Relaxed structures: Si

Superlattices of Si and Ge were built with (001) interfaces. Each has n planes of Si and then n of Ge, and n was varied. Each stands free: its atoms and lattice relaxed, so the two kinds of layer share one in-plane lattice. The two pure crystals are given unstrained, in the same structure.

SiGe (F-43m), 1 + 1 superlattice, relaxed in PBEsol (Quantum ESPRESSO):
{"group": "F-43m", "cell": {"a": 5.537}, "sites": [["Ge", "4d", 0.25, 0.25, 0.75], ["Si", "4b", 0, 0, 0.5]]}

SiGe (Pmma), 2 + 2 superlattice, relaxed in PBEsol (Quantum ESPRESSO):
{"group": "Pmma", "cell": {"a": 3.92, "b": 3.925, "c": 5.534}, "sites": [["Ge", "2e", 0.25, 0, 0.6308], ["Si", "2f", 0.25, 0.5, 0.8802]]}

SiGe (I-4m2), 3 + 3 superlattice, relaxed in PBEsol (Quantum ESPRESSO):
{"group": "I-4m2", "cell": {"a": 3.925, "c": 16.591}, "sites": [["Ge", "2a", 0, 0, 0], ["Ge", "4f", 0, 0.5, 0.0868], ["Si", "2d", 0, 0.5, 0.75], ["Si", "4e", 0, 0, 0.3301]]}

SiGe (Pmma), 4 + 4 superlattice, relaxed in PBEsol (Quantum ESPRESSO):
{"group": "Pmma", "cell": {"a": 3.926, "b": 3.923, "c": 11.06}, "sites": [["Ge", "2e", 0.25, 0, 0.0648], ["Ge", "2f", 0.25, 0.5, 0.195], ["Si", "2e", 0.25, 0, 0.5603], ["Si", "2f", 0.25, 0.5, 0.6803]]}
